Relaxed structures: Sc7CBr12

In Sc7CBr12, one Br atom in 24 (site 3 of 4) was replaced by S or Se. All runs used one cell of 40 atoms, in which the atoms and the lattice relaxed.

Sc7CBr12 (R3), relaxed in HSE06:
{"group": "R3", "cell": {"a": 13.86, "c": 9.225}, "sites": [["Br", "9b", 0.0292, 0.4437, 0.139], ["Br", "9b", 0.0492, 0.8782, 0.8121], ["Br", "9b", 0.1068, 0.7434, 0.1453], ["Br", "9b", 0.1871, 0.0538, 0.1439], ["C", "3a", 0, 0, 0.4821], ["Sc", "3a", 0, 0, 0.0086], ["Sc", "9b", 0.0411, 0.8946, 0.3315], ["Sc", "9b", 0.1535, 0.0431, 0.6117]]}

Sc7CBr12 (R3), relaxed in HISS:
{"group": "R3", "cell": {"a": 13.751, "c": 9.189}, "sites": [["Br", "9b", 0.0274, 0.4425, 0.1385], ["Br", "9b", 0.0494, 0.8776, 0.8127], ["Br", "9b", 0.1053, 0.7436, 0.1451], ["Br", "9b", 0.1892, 0.0543, 0.1435], ["C", "3a", 0, 0, 0.4834], ["Sc", "3a", 0, 0, 0.0105], ["Sc", "9b", 0.0412, 0.8942, 0.3305], ["Sc", "9b", 0.1547, 0.0434, 0.6122]]}

S substituting for Br (site 3 of 4) in Sc7CBr12 (R3), 1 in 24, relaxed in r2SCAN:
40
Lattice="6.921 3.8606 -6.151 -6.9016 3.8442 -6.1401 0.0047 7.8624 6.2481" pbc="T T T"
Sc -1.325 6.458 -8.712
Sc 1.846 7.278 -8.727
Sc -0.431 9.715 -8.743
Br 2.666 5.1 -7.456
Br -3.644 6.812 -7.471
C 0.023 7.816 -7.476
S 0.946 11.317 -7.536
Sc 1.328 9.266 -6.204
Sc 0.483 6.044 -6.098
Sc -1.779 8.286 -6.115
Sc 0.022 15.508 -6.05
Br -5.364 5.326 -4.458
Br 1.081 3.555 -4.391
Br 4.867 4.462 -4.423
Br -1.608 6.233 -4.354
Br 2.193 7.246 -4.389
Br -4.235 8.896 -4.355
Br -0.562 10.001 -4.35
Br 3.246 10.795 -4.358
Br 0.554 13.507 -4.263
Sc 0.025 7.814 -2.992
Br -0.532 2.15 -1.342
Br -3.226 4.882 -1.277
Br 0.516 5.728 -1.277
Br 4.169 6.561 -1.286
Br -2.029 8.415 -1.256
Br 1.566 9.27 -1.237
Br 5.234 10.095 -1.216
Br -4.694 10.984 -1.205
Br -0.963 12.013 -1.149
Sc -1.358 6.495 0.556
Sc 1.846 7.247 0.583
Sc -0.436 9.629 0.602
Br -1.063 4.165 1.778
C 0.027 7.748 1.837
Br 3.676 8.725 1.896
Br -2.634 10.486 1.902
Sc -1.747 8.284 3.185
Sc 1.34 9.029 3.199
Sc 0.465 5.857 3.251

S substituting for Br (site 3 of 4) in Sc7CBr12 (R3), 1 in 24, relaxed in PBEsol:
40
Lattice="6.8014 3.8057 -6.0452 -6.7877 3.7948 -6.0373 0.0029 7.7341 6.1284" pbc="T T T"
Sc -1.32 6.363 -8.59
Sc 1.823 7.164 -8.596
Sc -0.434 9.566 -8.61
S 0.944 11.174 -7.41
Br 2.646 5 -7.331
Br -3.624 6.707 -7.345
C 0.015 7.699 -7.341
Sc 1.328 9.132 -6.105
Sc 0.481 5.925 -6.009
Sc -1.783 8.175 -6.025
Sc 0.015 15.284 -5.89
Br 4.735 4.411 -4.355
Br -5.246 5.287 -4.383
Br 1.067 3.533 -4.314
Br -1.581 6.14 -4.287
Br 2.152 7.145 -4.312
Br -4.143 8.754 -4.288
Br -0.555 9.847 -4.283
Br 3.153 10.63 -4.289
Br 0.554 13.261 -4.21
Sc 0.017 7.698 -2.876
Br -0.528 2.122 -1.315
Br -3.132 4.802 -1.268
Br 0.518 5.599 -1.264
Br 4.079 6.492 -1.277
Br -2.053 8.296 -1.247
Br 1.57 9.165 -1.228
Br 5.151 9.936 -1.201
Br -4.622 10.823 -1.194
Br -0.973 11.803 -1.155
Sc -1.348 6.394 0.519
Sc 1.819 7.138 0.545
Sc -0.432 9.482 0.56
Br -1.066 4.081 1.73
C 0.022 7.631 1.816
Br 3.653 8.591 1.846
Br -2.611 10.353 1.851
Sc -1.755 8.165 3.118
Sc 1.342 8.911 3.13
Sc 0.459 5.741 3.175

S substituting for Br (site 3 of 4) in Sc7CBr12 (R3), 1 in 24, relaxed in HSE06:
40
Lattice="6.9916 3.8786 -6.1358 -6.9694 3.8631 -6.1213 0.0026 7.9262 6.2472" pbc="T T T"
Sc -1.279 6.487 -8.657
Sc 1.825 7.325 -8.703
Sc -0.412 9.785 -8.697
C 0.032 7.884 -7.464
S 0.946 11.385 -7.509
Br 2.643 5.181 -7.414
Br -3.586 6.866 -7.441
Sc 1.278 9.336 -6.16
Sc 0.459 6.122 -6.057
Sc -1.735 8.337 -6.065
Br -5.447 5.332 -4.459
Br 1.079 3.545 -4.38
Br 4.971 4.463 -4.399
Br 2.22 7.295 -4.374
Br -1.641 6.277 -4.314
Br -4.304 8.957 -4.334
Br -0.587 10.092 -4.302
Br 3.337 10.854 -4.341
Br 0.556 13.621 -4.247
Sc 0.03 7.868 -3.045
Br -0.538 2.163 -1.336
Br -3.35 4.925 -1.261
Br 0.513 5.793 -1.29
Br 4.247 6.566 -1.274
Br -1.999 8.457 -1.241
Br 1.547 9.297 -1.222
Br 5.279 10.162 -1.21
Br -4.743 11.063 -1.192
Br -0.944 12.118 -1.113
Sc -1.337 6.535 0.572
Sc 1.836 7.277 0.605
Sc -0.443 9.668 0.654
Br -1.054 4.201 1.786
C 0.032 7.779 1.816
Br 3.645 8.783 1.906
Br -2.65 10.525 1.915
Sc 0.463 5.945 3.246
Sc -1.711 8.339 3.183
Sc 1.3 9.068 3.197
Sc -0.001 7.855 6.163

S substituting for Br (site 3 of 4) in Sc7CBr12 (R3), 1 in 24, relaxed in HISS:
40
Lattice="6.9255 3.8642 -6.116 -6.9045 3.8553 -6.0986 -0.0026 7.8733 6.2067" pbc="T T T"
Sc 1.824 7.294 -8.687
Sc -0.406 9.745 -8.674
Sc -1.29 6.449 -8.632
C 0.038 7.849 -7.461
S 0.942 11.344 -7.487
Br 2.628 5.149 -7.395
Br -3.592 6.837 -7.418
Sc 1.272 9.295 -6.137
Sc 0.448 6.094 -6.03
Sc -1.725 8.289 -6.039
Br 1.079 3.554 -4.364
Br 4.911 4.446 -4.384
Br -5.386 5.319 -4.45
Br 2.224 7.251 -4.367
Br -1.649 6.224 -4.298
Br -4.254 8.915 -4.325
Br -0.591 10.064 -4.296
Br 3.275 10.799 -4.34
Br 0.541 13.55 -4.261
Sc 0.025 7.832 -3.068
Br -0.545 2.181 -1.321
Br -3.291 4.902 -1.253
Br 0.511 5.761 -1.305
Br 4.192 6.529 -1.271
Br -1.993 8.416 -1.25
Br 1.536 9.255 -1.234
Br 5.198 10.096 -1.221
Br -4.673 11.009 -1.2
Br -0.947 12.038 -1.129
Sc -1.336 6.489 0.551
Sc 1.833 7.238 0.583
Sc -0.444 9.625 0.643
Br -1.048 4.169 1.774
C 0.031 7.728 1.779
Br 3.634 8.748 1.893
Br -2.653 10.475 1.895
Sc 0.457 5.914 3.235
Sc -1.703 8.296 3.166
Sc 1.282 9.025 3.179
Sc -0.007 7.808 6.102

Se substituting for Br (site 3 of 4) in Sc7CBr12 (R3), 1 in 24, relaxed in r2SCAN:
40
Lattice="6.9075 3.896 -6.1619 -6.9029 3.89 -6.1608 0.0031 7.8866 6.2267" pbc="T T T"
Sc 1.833 7.331 -8.752
Sc -0.443 9.766 -8.765
Sc -1.344 6.518 -8.746
Br 2.639 5.142 -7.488
Br -3.66 6.891 -7.506
C 0.007 7.864 -7.506
Se 1.007 11.458 -7.514
Sc 1.325 9.257 -6.186
Sc 0.459 6.086 -6.123
Sc -1.785 8.347 -6.136
Sc 0.01 15.629 -6.11
Br -5.36 5.363 -4.466
Br 1.059 3.587 -4.416
Br 4.859 4.498 -4.432
Br -1.64 6.276 -4.385
Br 2.186 7.259 -4.399
Br -4.239 8.998 -4.408
Br -0.57 10.052 -4.361
Br 3.241 10.844 -4.37
Br 0.532 13.61 -4.326
Sc 0.004 7.85 -3.031
Br -0.536 2.173 -1.343
Br -3.215 4.867 -1.271
Br 0.507 5.769 -1.305
Br 4.172 6.589 -1.295
Br -2.045 8.444 -1.281
Br 1.549 9.315 -1.275
Br 5.218 10.182 -1.257
Br -4.689 11.107 -1.263
Br -0.986 12.088 -1.203
Sc -1.362 6.523 0.534
Sc 1.839 7.298 0.545
Sc -0.452 9.674 0.561
Br -1.043 4.197 1.776
C 0.018 7.803 1.799
Br 3.667 8.786 1.855
Br -2.65 10.527 1.861
Sc 0.466 5.938 3.213
Sc -1.753 8.334 3.157
Sc 1.33 9.094 3.16

Se substituting for Br (site 3 of 4) in Sc7CBr12 (R3), 1 in 24, relaxed in PBEsol:
40
Lattice="6.7866 3.8416 -6.0573 -6.7871 3.8399 -6.0592 0.002 7.7584 6.1084" pbc="T T T"
Sc -1.337 6.423 -8.623
Sc 1.811 7.218 -8.622
Sc -0.443 9.619 -8.632
Br 2.619 5.043 -7.365
Br -3.639 6.788 -7.382
C 0.002 7.747 -7.369
Se 1.006 11.313 -7.384
Sc 1.327 9.123 -6.086
Sc 0.457 5.968 -6.033
Sc -1.788 8.236 -6.046
Sc 0.004 15.405 -5.959
Br 4.73 4.446 -4.363
Br -5.24 5.323 -4.392
Br 1.045 3.564 -4.342
Br -1.615 6.181 -4.32
Br 2.15 7.152 -4.324
Br -4.149 8.853 -4.339
Br -0.562 9.9 -4.295
Br 3.145 10.678 -4.301
Br 0.533 13.368 -4.276
Sc -0.002 7.733 -2.927
Br -0.533 2.147 -1.316
Br -3.119 4.79 -1.262
Br 0.508 5.643 -1.291
Br 4.082 6.52 -1.284
Br -2.065 8.322 -1.274
Br 1.55 9.206 -1.268
Br -4.61 10.945 -1.253
Br 5.133 10.022 -1.242
Br -0.993 11.877 -1.21
Sc -1.354 6.421 0.5
Sc 1.813 7.188 0.509
Sc -0.449 9.529 0.519
Br -1.043 4.113 1.733
C 0.012 7.688 1.776
Br 3.643 8.652 1.805
Br -2.626 10.394 1.811
Sc 0.459 5.829 3.139
Sc -1.76 8.215 3.092
Sc 1.33 8.976 3.093

Se substituting for Br (site 3 of 4) in Sc7CBr12 (R3), 1 in 24, relaxed in HSE06:
40
Lattice="6.9706 3.9191 -6.1501 -6.9634 3.915 -6.145 0.0002 7.9522 6.2234" pbc="T T T"
Sc -1.301 6.554 -8.699
Sc 1.811 7.383 -8.738
Sc -0.418 9.849 -8.724
Br 2.614 5.225 -7.455
Br -3.607 6.953 -7.484
C 0.017 7.941 -7.498
Se 1.018 11.546 -7.492
Sc 1.28 9.343 -6.157
Sc 0.432 6.168 -6.098
Sc -1.75 8.407 -6.099
Br -5.433 5.374 -4.469
Br 1.055 3.581 -4.408
Br 4.959 4.507 -4.408
Br -1.669 6.333 -4.354
Br 2.201 7.319 -4.396
Br -4.3 9.071 -4.393
Br 3.324 10.912 -4.359
Br -0.593 10.139 -4.321
Br 0.531 13.737 -4.322
Sc 0.007 7.909 -3.073
Br -0.545 2.19 -1.335
Br -3.327 4.908 -1.259
Br 0.505 5.836 -1.32
Br 4.246 6.601 -1.288
Br -2.018 8.487 -1.265
Br 1.53 9.349 -1.263
Br 5.254 10.256 -1.252
Br -4.728 11.196 -1.257
Br -0.975 12.203 -1.178
Sc -1.34 6.562 0.553
Sc 1.828 7.335 0.565
Sc -0.458 9.717 0.611
Br -1.033 4.235 1.785
C 0.021 7.837 1.78
Br 3.635 8.851 1.862
Br -2.665 10.568 1.872
Sc 0.462 6.024 3.211
Sc -1.718 8.39 3.157
Sc 1.287 9.138 3.158
Sc 0.002 7.901 6.128

Se substituting for Br (site 3 of 4) in Sc7CBr12 (R3), 1 in 24, relaxed in HISS:
40
Lattice="6.9076 3.9049 -6.1292 -6.9016 3.9044 -6.1231 -0.0024 7.901 6.1854" pbc="T T T"
Sc -1.309 6.516 -8.669
Sc 1.811 7.354 -8.72
Sc -0.411 9.809 -8.7
Br -3.611 6.922 -7.46
C 0.026 7.907 -7.494
Se 1.016 11.502 -7.469
Br 2.6 5.196 -7.433
Sc 0.421 6.143 -6.067
Sc -1.738 8.356 -6.071
Sc 1.272 9.301 -6.128
Br -5.374 5.361 -4.46
Br 1.056 3.587 -4.392
Br 4.901 4.492 -4.389
Br 2.21 7.274 -4.386
Br -4.252 9.027 -4.385
Br 3.266 10.854 -4.357
Br -1.679 6.278 -4.335
Br -0.599 10.114 -4.313
Br 0.52 13.664 -4.328
Sc 0.003 7.873 -3.102
Br -0.551 2.202 -1.321
Br 0.504 5.805 -1.335
Br 4.195 6.565 -1.282
Br -2.01 8.447 -1.274
Br 1.52 9.306 -1.276
Br 5.182 10.194 -1.259
Br -4.665 11.14 -1.266
Br -3.271 4.886 -1.25
Br -0.972 12.123 -1.188
Sc -1.339 6.517 0.531
Sc 1.825 7.297 0.542
Sc -0.456 9.673 0.6
C 0.022 7.785 1.744
Br -1.027 4.202 1.773
Br 3.625 8.816 1.85
Br -2.666 10.518 1.853
Sc -1.712 8.347 3.138
Sc 1.272 9.095 3.138
Sc 0.457 5.99 3.198
Sc -0.001 7.855 6.081
